Relaxed structures: PtSnMoS6

In PtSnMoS6, every Sn atom was replaced by Ti, Nb or Hf. Each began in the structure of PtSnMoS6, and the atoms and the lattice relaxed within its symmetry.

PtTiMoS6 (P3m1), unstable to distortion according to a learned potential, relaxed in rev-vdW-DF2 (VASP):
{"group": "P3m1", "cell": {"a": 3.402, "c": 16.599}, "sites": [["Mo", "1a", 0, 0, 0.6696], ["Pt", "1a", 0, 0, 0.9989], ["S", "1b", "1/3", "2/3", 0.0791], ["S", "1b", "1/3", "2/3", 0.4172], ["S", "1b", "1/3", "2/3", 0.7582], ["S", "1c", "2/3", "1/3", 0.2459], ["S", "1c", "2/3", "1/3", 0.5808], ["S", "1c", "2/3", "1/3", 0.9189], ["Ti", "1a", 0, 0, 0.3314]]}

PtNbMoS6 (P3m1), unstable to distortion according to a learned potential, relaxed in rev-vdW-DF2 (VASP):
{"group": "P3m1", "cell": {"a": 3.391, "c": 16.813}, "sites": [["Mo", "1a", 0, 0, 0.6718], ["Nb", "1a", 0, 0, 0.3315], ["Pt", "1a", 0, 0, 0.9967], ["S", "1b", "1/3", "2/3", 0.0763], ["S", "1b", "1/3", "2/3", 0.4227], ["S", "1b", "1/3", "2/3", 0.7594], ["S", "1c", "2/3", "1/3", 0.2404], ["S", "1c", "2/3", "1/3", 0.5839], ["S", "1c", "2/3", "1/3", 0.9174]]}

PtHfMoS6 (P3m1), unstable to distortion according to a learned potential, relaxed in rev-vdW-DF2 (VASP):
{"group": "P3m1", "cell": {"a": 3.482, "c": 16.649}, "sites": [["Hf", "1a", 0, 0, 0.3311], ["Mo", "1a", 0, 0, 0.675], ["Pt", "1a", 0, 0, 0.9938], ["S", "1b", "1/3", "2/3", 0.0709], ["S", "1b", "1/3", "2/3", 0.422], ["S", "1b", "1/3", "2/3", 0.761], ["S", "1c", "2/3", "1/3", 0.2402], ["S", "1c", "2/3", "1/3", 0.5889], ["S", "1c", "2/3", "1/3", 0.9171]]}

PtTiMoS6 (P3m1), held on the lattice of PtSnMoS6, relaxed in r2SCAN+rVV10 (VASP):
{"group": "P3m1", "cell": {"a": 3.497, "c": 17.006}, "sites": [["Mo", "1a", 0, 0, 0.6708], ["Pt", "1a", 0, 0, 0.9976], ["S", "1b", "1/3", "2/3", 0.072], ["S", "1b", "1/3", "2/3", 0.4126], ["S", "1b", "1/3", "2/3", 0.7542], ["S", "1c", "2/3", "1/3", 0.2506], ["S", "1c", "2/3", "1/3", 0.5872], ["S", "1c", "2/3", "1/3", 0.9235], ["Ti", "1a", 0, 0, 0.3315]]}

PtTiMoS6 (P3m1), held on the lattice of PtSnMoS6, relaxed in rev-vdW-DF2 (VASP):
{"group": "P3m1", "cell": {"a": 3.509, "c": 16.707}, "sites": [["Mo", "1a", 0, 0, 0.6713], ["Pt", "1a", 0, 0, 0.9975], ["S", "1b", "1/3", "2/3", 0.0737], ["S", "1b", "1/3", "2/3", 0.4138], ["S", "1b", "1/3", "2/3", 0.7566], ["S", "1c", "2/3", "1/3", 0.2484], ["S", "1c", "2/3", "1/3", 0.586], ["S", "1c", "2/3", "1/3", 0.9216], ["Ti", "1a", 0, 0, 0.331]]}
